Y2Se3 (Immm)

This crystal was derived from Sc2Se3 (Immm) by replacing Sc by Y.

The geometry is from r2SCAN (our DFT code, 500 eV cutoff) under symmetry constraints. Single-point runs followed with the hybrid HSE06 (our DFT code). Values from PBEsol (our DFT code) and the machine-learned potential PET-OMat-S follow a separate relaxation.

Computing times, on virtual CPUs of a shared Intel Xeon (Granite Rapids) server
Method | k-points | One run
r2SCAN (our DFT code) | 10×10×10 | 2.6 min on 2 CPUs
r2SCAN (VASP) | 10×10×10 | not given
PBEsol (our DFT code) | 10×10×10 | 4 min on 1 CPU
LAK (VASP) | 10×10×10 | not given
HSE06 (our DFT code) | 6×6×6 | 1.8 min on 8 CPUs
PET-OMat-S | n/a | under 1 s on 1 CPU
One run is the wall time to compute the 5-atom cell from scratch, at fixed geometry with those k-points, plus any analysis of its bands, orbitals and charges, which differs between methods.

data_Y2Se3
_symmetry_space_group_name_H-M 'Immm'
_symmetry_Int_Tables_number 71
_cell_length_a 4.082
_cell_length_b 5.665
_cell_length_c 12.714
_cell_angle_alpha 90
_cell_angle_beta 90
_cell_angle_gamma 90
loop_
_atom_site_label
_atom_site_fract_x
_atom_site_fract_y
_atom_site_fract_z
Y1 0 0.5 0.1592
Se1 0 0 0.5
Se2 0 0 0.185

Y has 6 Se at 2.84 to 2.87 Å.

Property | r2SCAN | HSE06 | PBEsol | PET-OMat-S
Band gap (eV) | 1.71 | 2.11 | 1.12 | n/a
Formation energy (eV/atom) | −2.201 | n/a | −1.891 | −1.903
Volume per atom (Å³) | 29.40 | n/a | 28.25 | 29.64
Bulk modulus (GPa) | 46 | n/a | 45 | 41
Harmonic-mean electron mass (m_e) | 0.436 | n/a | 0.383 | n/a
Harmonic-mean hole mass (m_e) | 0.41 | n/a | 0.35 | n/a
Shear modulus (GPa) | 26 | n/a | 25 | 22
Debye temperature from elasticity (K) | 254 | n/a | 246 | 233
Highest TO phonon at Γ (cm⁻¹) | n/a | n/a | 205 | 197

In r2SCAN the gap is indirect; the valence edge is mainly Se p; the conduction edge is mainly Y d.

At 0 K, PBEsol finds no imaginary vibration at the zone centre.